Orthorhombic HfZr2Ni4Ge4 from first principles

The starting structure is a calculated one from the Open Quantum Materials Database.

Our DFT code relaxed the cell in r2SCAN, with our DFT code's soft PAW datasets, plane waves to 500 eV, Gaussian smearing of 0.1 eV. A copy was also relaxed with the hybrid HSE06 (our DFT code) and PBEsol (our DFT code).

Computing times, on virtual CPUs of a shared AMD EPYC server
Method | k-points | One run
r2SCAN (our DFT code) | 8×8×8 | 2.3 min on 1 CPU
r2SCAN (VASP) | 8×8×8 | not given
PBEsol (our DFT code) | 8×8×8 | 88 s on 1 CPU
r2SCAN (our DFT code, second run) | 8×8×8 | 66 s on 2 CPUs
HSE06 (our DFT code) | 8×8×8 | 75 s on 16 CPUs
PBEsol+DMFT (w2dynamics) | 10×10×10 | not given
One run is the wall time to compute the 11-atom cell from scratch, at fixed geometry with those k-points, plus any analysis of its bands, orbitals and charges, which differs between methods. DMFT's k-points and times are for primitive cells, which can have fewer atoms, and one run covers its bands and all the iterations of its loop.

The properties listed below are for a state with no moment on Ni. HSE06 tends to make a metal's bands too wide and its moments too large, so a GGA is often nearer to measurement. The density of states is a broadened average over interpolated bands, and can be 20% or more from the value at the Fermi level itself. The k-mesh alone can make changes of about 3% in the density of states, so its trend here is hardly resolved.

Property | Method and value
Formation energy (eV/atom) | r2SCAN gives −0.724, HSE06 gives −0.771, PBEsol gives −0.772
Volume per atom (Å³) | r2SCAN gives 14.88, HSE06 gives 14.84, PBEsol gives 14.64
Bulk modulus (GPa) | PBEsol gives 172
Density of states within 0.4 eV of E_F (states/eV per atom) | r2SCAN gives 0.40, HSE06 gives 0.30, PBEsol gives 0.44

It has no band gap in r2SCAN. It has none in HSE06 either. Dynamical mean-field theory (PBEsol+DMFT in w2dynamics; U = 8.5 eV and J = 0.93 eV on Ni d) describes the paramagnet at 600 K. Such results depend on U and J. The paramagnet is a Fermi liquid. It has a mass enhancement of 1.2 and no large unscreened d moment.

At 0 K, PBEsol finds no imaginary vibration at the zone centre.

The crystal is orthorhombic (Immm). Its primitive cell in JSON:
{"lattice_angstrom": [[-3.9129, 0.0, 0.0], [0.0, 0.0, -6.4769], [1.9565, -6.4602, 3.2385]], "species": ["Ni", "Ni", "Ni", "Ni", "Ge", "Ge", "Ge", "Ge", "Zr", "Zr", "Hf"], "fractional": [[0.6769, 0.9777, 0.3538], [0.3231, 0.0223, 0.6462], [0.6769, 0.3761, 0.3538], [0.3231, 0.6239, 0.6462], [0.5, 0.7015, 0.0], [0.5, 0.2985, 0.0], [0.7872, 0.7872, 0.5745], [0.2128, 0.2128, 0.4255], [0.1283, 0.6283, 0.2567], [0.8717, 0.3717, 0.7433], [0.0, 0.0, 0.0]]}